Relaxed structures: Pd5Ni4

Films of Pd5Ni4 were cut with (001) or (010) faces. Each has the bulk's composition, and bare surfaces. Indices refer to the conventional cell of the ordered crystal (Immm). On the cubic axes of the simpler crystal in which Ni and Pd aren't told apart, (001) is of the type {100} and (010) is of the type {110}. The in-plane lattice was held at the bulk's, and all atoms relaxed.

The (001) surface of Pd5Ni4 (Immm), 10.8 Å film, spin-polarized, relaxed in r2SCAN:
18
Lattice="2.7141 0 0 0 8.0881 0 0 0 22.3228" pbc="T T F"
Pd 0 0 6.429
Ni 0 2.789 6.771
Ni 0 5.299 6.771
Pd 1.357 1.355 8.398
Pd 1.357 6.733 8.398
Pd 1.357 4.044 8.593
Ni 0 2.578 10.258
Ni 0 5.51 10.258
Pd 0 0 10.459
Pd 1.357 4.044 11.864
Ni 1.357 1.466 12.065
Ni 1.357 6.622 12.065
Pd 0 0 13.73
Pd 0 2.689 13.925
Pd 0 5.399 13.925
Ni 1.357 1.255 15.552
Ni 1.357 6.833 15.552
Pd 1.357 4.044 15.894

The (001) surface of Pd5Ni4 (Immm), 10.8 Å film, spin-polarized, relaxed in PBEsol:
18
Lattice="2.6755 0 0 0 8.0017 0 0 0 22.3228" pbc="T T F"
Pd 0 0 6.466
Ni 0 2.762 6.789
Ni 0 5.24 6.789
Pd 1.338 1.339 8.413
Pd 1.338 6.663 8.413
Pd 1.338 4.001 8.579
Ni 0 2.566 10.273
Ni 0 5.435 10.273
Pd 0 0 10.427
Pd 1.338 4.001 11.896
Ni 1.338 1.434 12.05
Ni 1.338 6.567 12.05
Pd 0 0 13.744
Pd 0 2.662 13.91
Pd 0 5.339 13.91
Ni 1.338 1.239 15.534
Ni 1.338 6.763 15.534
Pd 1.338 4.001 15.856

The (010) surface of Pd5Ni4 (Immm), 8.0 Å film, spin-polarized, relaxed in r2SCAN:
18
Lattice="10.8732 0 0 0 2.7141 0 0 0 19.7734" pbc="T T F"
Pd 0 0 6.485
Ni 3.696 0 6.725
Ni 7.177 0 6.725
Pd 1.941 1.357 7.838
Pd 8.932 1.357 7.838
Pd 5.437 1.357 7.882
Pd 0 0 9.223
Ni 3.601 0 9.251
Ni 7.272 0 9.251
Ni 1.835 1.357 10.522
Ni 9.038 1.357 10.522
Pd 5.437 1.357 10.551
Pd 0 0 11.891
Pd 3.495 0 11.935
Pd 7.378 0 11.935
Ni 1.74 1.357 13.048
Ni 9.133 1.357 13.048
Pd 5.437 1.357 13.288

The (010) surface of Pd5Ni4 (Immm), 8.0 Å film, spin-polarized, relaxed in PBEsol:
18
Lattice="10.8184 0 0 0 2.6755 0 0 0 19.7734" pbc="T T F"
Pd 0 0 6.501
Ni 3.665 0 6.781
Ni 7.153 0 6.781
Pd 1.895 1.338 7.86
Pd 5.409 1.338 7.895
Pd 8.923 1.338 7.86
Pd 0 0 9.239
Ni 3.568 0 9.252
Ni 7.25 0 9.252
Ni 1.841 1.338 10.522
Pd 5.409 1.338 10.535
Ni 8.977 1.338 10.522
Pd 0 0 11.879
Pd 3.514 0 11.914
Pd 7.304 0 11.914
Ni 1.744 1.338 12.992
Ni 9.074 1.338 12.992
Pd 5.409 1.338 13.272
